Relaxed structures: RuIr3

In RuIr3, one Ir atom in 24 (next to 8 Ir and 4 Ru) was replaced by Cu, Pd or Au. All runs used one cell of 32 atoms, in which the atoms and the lattice relaxed.

RuIr3 (P4/mmm), relaxed in r2SCAN:
{"group": "P4/mmm", "cell": {"a": 2.705, "c": 7.665}, "sites": [["Ir", "1b", 0, 0, 0.5], ["Ir", "2h", 0.5, 0.5, 0.2468], ["Ru", "1a", 0, 0, 0]]}

RuIr3 (P4/mmm), relaxed in PBEsol:
{"group": "P4/mmm", "cell": {"a": 2.695, "c": 7.634}, "sites": [["Ir", "1b", 0, 0, 0.5], ["Ir", "2h", 0.5, 0.5, 0.2467], ["Ru", "1a", 0, 0, 0]]}

RuIr3 (P4/mmm), relaxed in r2SCAN+rVV10:
{"group": "P4/mmm", "cell": {"a": 2.698, "c": 7.643}, "sites": [["Ir", "1b", 0, 0, 0.5], ["Ir", "2h", 0.5, 0.5, 0.2468], ["Ru", "1a", 0, 0, 0]]}

RuIr3 (P4/mmm), relaxed in HSE06:
{"group": "P4/mmm", "cell": {"a": 2.69, "c": 7.621}, "sites": [["Ir", "1b", 0, 0, 0.5], ["Ir", "2h", 0.5, 0.5, 0.2466], ["Ru", "1a", 0, 0, 0]]}

Cu substituting for Ir (next to 8 Ir and 4 Ru) in RuIr3 (P4/mmm), 1 in 24, relaxed in r2SCAN:
{"group": "I4mm", "cell": {"a": 7.641, "c": 15.311}, "sites": [["Cu", "2a", 0, 0, 0.1237], ["Ir", "2a", 0, 0, 0.3751], ["Ir", "2a", 0, 0, 0.6225], ["Ir", "2a", 0, 0, 0.8773], ["Ir", "4b", 0, 0.5, 0.1235], ["Ir", "4b", 0, 0.5, 0.3777], ["Ir", "8c", 0.2487, 0.2487, 0.6238], ["Ir", "8c", 0.2499, 0.2499, 0.3766], ["Ir", "8d", 0, 0.2496, 0.2494], ["Ir", "8d", 0, 0.2502, 0.7506], ["Ru", "8d", 0, 0.2503, 0.4994], ["Ru", "8d", 0, 0.2515, 0.9999]]}

Cu substituting for Ir (next to 8 Ir and 4 Ru) in RuIr3 (P4/mmm), 1 in 24, relaxed in PBEsol:
{"group": "I4mm", "cell": {"a": 7.612, "c": 15.248}, "sites": [["Cu", "2a", 0, 0, 0.1237], ["Ir", "2a", 0, 0, 0.3753], ["Ir", "2a", 0, 0, 0.6227], ["Ir", "2a", 0, 0, 0.8774], ["Ir", "4b", 0, 0.5, 0.1234], ["Ir", "4b", 0, 0.5, 0.3775], ["Ir", "8c", 0.2488, 0.2488, 0.6237], ["Ir", "8c", 0.2499, 0.2499, 0.3767], ["Ir", "8d", 0, 0.2497, 0.2494], ["Ir", "8d", 0, 0.2501, 0.7505], ["Ru", "8d", 0, 0.2501, 0.4994], ["Ru", "8d", 0, 0.2512, 0]]}

Cu substituting for Ir (next to 8 Ir and 4 Ru) in RuIr3 (P4/mmm), 1 in 24, relaxed in r2SCAN+rVV10:
{"group": "I4mm", "cell": {"a": 7.619, "c": 15.268}, "sites": [["Cu", "2a", 0, 0, 0.1238], ["Ir", "2a", 0, 0, 0.3752], ["Ir", "2a", 0, 0, 0.6227], ["Ir", "2a", 0, 0, 0.8772], ["Ir", "4b", 0, 0.5, 0.1235], ["Ir", "4b", 0, 0.5, 0.3776], ["Ir", "8c", 0.2488, 0.2488, 0.6238], ["Ir", "8c", 0.2499, 0.2499, 0.3766], ["Ir", "8d", 0, 0.2496, 0.2493], ["Ir", "8d", 0, 0.2502, 0.7506], ["Ru", "8d", 0, 0.2502, 0.4994], ["Ru", "8d", 0, 0.2512, 0]]}

Cu substituting for Ir (next to 8 Ir and 4 Ru) in RuIr3 (P4/mmm), 1 in 24, relaxed in HSE06:
{"group": "I4mm", "cell": {"a": 7.599, "c": 15.23}, "sites": [["Cu", "2a", 0, 0, 0.1233], ["Ir", "2a", 0, 0, 0.375], ["Ir", "2a", 0, 0, 0.6218], ["Ir", "2a", 0, 0, 0.8767], ["Ir", "4b", 0, 0.5, 0.1239], ["Ir", "4b", 0, 0.5, 0.3783], ["Ir", "8c", 0.2481, 0.2481, 0.6238], ["Ir", "8c", 0.2498, 0.2498, 0.3767], ["Ir", "8d", 0, 0.2499, 0.2493], ["Ir", "8d", 0, 0.2502, 0.7507], ["Ru", "8d", 0, 0.2508, 0.4994], ["Ru", "8d", 0, 0.2524, 0.9997]]}

Pd substituting for Ir (next to 8 Ir and 4 Ru) in RuIr3 (P4/mmm), 1 in 24, relaxed in r2SCAN:
{"group": "I4mm", "cell": {"a": 7.654, "c": 15.338}, "sites": [["Ir", "2a", 0, 0, 0.3755], ["Ir", "2a", 0, 0, 0.6227], ["Ir", "2a", 0, 0, 0.8775], ["Ir", "4b", 0, 0.5, 0.1236], ["Ir", "4b", 0, 0.5, 0.3769], ["Ir", "8c", 0.2477, 0.2477, 0.6236], ["Ir", "8c", 0.25, 0.25, 0.3767], ["Ir", "8d", 0, 0.2497, 0.7501], ["Ir", "8d", 0, 0.2513, 0.2507], ["Pd", "2a", 0, 0, 0.123], ["Ru", "8d", 0, 0.2505, 0.4998], ["Ru", "8d", 0, 0.2529, 0.9992]]}

Pd substituting for Ir (next to 8 Ir and 4 Ru) in RuIr3 (P4/mmm), 1 in 24, relaxed in PBEsol:
{"group": "I4mm", "cell": {"a": 7.624, "c": 15.276}, "sites": [["Ir", "2a", 0, 0, 0.3756], ["Ir", "2a", 0, 0, 0.6228], ["Ir", "2a", 0, 0, 0.8776], ["Ir", "4b", 0, 0.5, 0.1234], ["Ir", "4b", 0, 0.5, 0.3769], ["Ir", "8c", 0.248, 0.248, 0.6235], ["Ir", "8c", 0.25, 0.25, 0.3767], ["Ir", "8d", 0, 0.2497, 0.7501], ["Ir", "8d", 0, 0.2512, 0.2506], ["Pd", "2a", 0, 0, 0.1232], ["Ru", "8d", 0, 0.2502, 0.4998], ["Ru", "8d", 0, 0.2525, 0.9993]]}

Pd substituting for Ir (next to 8 Ir and 4 Ru) in RuIr3 (P4/mmm), 1 in 24, relaxed in r2SCAN+rVV10:
{"group": "I4mm", "cell": {"a": 7.632, "c": 15.295}, "sites": [["Ir", "2a", 0, 0, 0.3755], ["Ir", "2a", 0, 0, 0.6228], ["Ir", "2a", 0, 0, 0.8774], ["Ir", "4b", 0, 0.5, 0.1236], ["Ir", "4b", 0, 0.5, 0.3769], ["Ir", "8c", 0.2479, 0.2479, 0.6236], ["Ir", "8c", 0.25, 0.25, 0.3767], ["Ir", "8d", 0, 0.2497, 0.7501], ["Ir", "8d", 0, 0.2512, 0.2506], ["Pd", "2a", 0, 0, 0.1231], ["Ru", "8d", 0, 0.2503, 0.4998], ["Ru", "8d", 0, 0.2527, 0.9993]]}

Pd substituting for Ir (next to 8 Ir and 4 Ru) in RuIr3 (P4/mmm), 1 in 24, relaxed in HSE06:
{"group": "I4mm", "cell": {"a": 7.611, "c": 15.25}, "sites": [["Ir", "2a", 0, 0, 0.3755], ["Ir", "2a", 0, 0, 0.6223], ["Ir", "2a", 0, 0, 0.8771], ["Ir", "4b", 0, 0.5, 0.1238], ["Ir", "4b", 0, 0.5, 0.3772], ["Ir", "8c", 0.2476, 0.2476, 0.6235], ["Ir", "8c", 0.2499, 0.2499, 0.3768], ["Ir", "8d", 0, 0.2495, 0.7501], ["Ir", "8d", 0, 0.2513, 0.2507], ["Pd", "2a", 0, 0, 0.1227], ["Ru", "8d", 0, 0.2509, 0.4998], ["Ru", "8d", 0, 0.2534, 0.9992]]}

Au substituting for Ir (next to 8 Ir and 4 Ru) in RuIr3 (P4/mmm), 1 in 24, relaxed in r2SCAN:
{"group": "I4mm", "cell": {"a": 7.668, "c": 15.364}, "sites": [["Au", "2a", 0, 0, 0.1225], ["Ir", "2a", 0, 0, 0.3755], ["Ir", "2a", 0, 0, 0.622], ["Ir", "2a", 0, 0, 0.8776], ["Ir", "4b", 0, 0.5, 0.1237], ["Ir", "4b", 0, 0.5, 0.377], ["Ir", "8c", 0.2453, 0.2453, 0.6237], ["Ir", "8c", 0.25, 0.25, 0.8767], ["Ir", "8d", 0, 0.2495, 0.7502], ["Ir", "8d", 0, 0.2528, 0.2516], ["Ru", "8d", 0, 0.2508, 0.4998], ["Ru", "8d", 0, 0.2556, 0.9982]]}

Au substituting for Ir (next to 8 Ir and 4 Ru) in RuIr3 (P4/mmm), 1 in 24, relaxed in PBEsol:
{"group": "I4mm", "cell": {"a": 7.638, "c": 15.3}, "sites": [["Au", "2a", 0, 0, 0.1226], ["Ir", "2a", 0, 0, 0.3756], ["Ir", "2a", 0, 0, 0.6222], ["Ir", "2a", 0, 0, 0.8777], ["Ir", "4b", 0, 0.5, 0.1236], ["Ir", "4b", 0, 0.5, 0.377], ["Ir", "8c", 0.2456, 0.2456, 0.6236], ["Ir", "8c", 0.2499, 0.2499, 0.8768], ["Ir", "8d", 0, 0.2495, 0.7502], ["Ir", "8d", 0, 0.2527, 0.2515], ["Ru", "8d", 0, 0.2505, 0.4998], ["Ru", "8d", 0, 0.2551, 0.9983]]}

Au substituting for Ir (next to 8 Ir and 4 Ru) in RuIr3 (P4/mmm), 1 in 24, relaxed in r2SCAN+rVV10:
{"group": "I4mm", "cell": {"a": 7.646, "c": 15.32}, "sites": [["Au", "2a", 0, 0, 0.1226], ["Ir", "2a", 0, 0, 0.3755], ["Ir", "2a", 0, 0, 0.6222], ["Ir", "2a", 0, 0, 0.8775], ["Ir", "4b", 0, 0.5, 0.1237], ["Ir", "4b", 0, 0.5, 0.377], ["Ir", "8c", 0.2455, 0.2455, 0.6237], ["Ir", "8c", 0.25, 0.25, 0.8767], ["Ir", "8d", 0, 0.2495, 0.7502], ["Ir", "8d", 0, 0.2528, 0.2515], ["Ru", "8d", 0, 0.2507, 0.4998], ["Ru", "8d", 0, 0.2554, 0.9983]]}

Au substituting for Ir (next to 8 Ir and 4 Ru) in RuIr3 (P4/mmm), 1 in 24, relaxed in HSE06:
{"group": "I4mm", "cell": {"a": 7.625, "c": 15.277}, "sites": [["Au", "2a", 0, 0, 0.1222], ["Ir", "2a", 0, 0, 0.3753], ["Ir", "2a", 0, 0, 0.6212], ["Ir", "2a", 0, 0, 0.8771], ["Ir", "4b", 0, 0.5, 0.124], ["Ir", "4b", 0, 0.5, 0.3774], ["Ir", "8c", 0.2449, 0.2449, 0.6237], ["Ir", "8c", 0.2499, 0.2499, 0.8769], ["Ir", "8d", 0, 0.2494, 0.7502], ["Ir", "8d", 0, 0.2528, 0.2516], ["Ru", "8d", 0, 0.2515, 0.4999], ["Ru", "8d", 0, 0.2563, 0.9981]]}
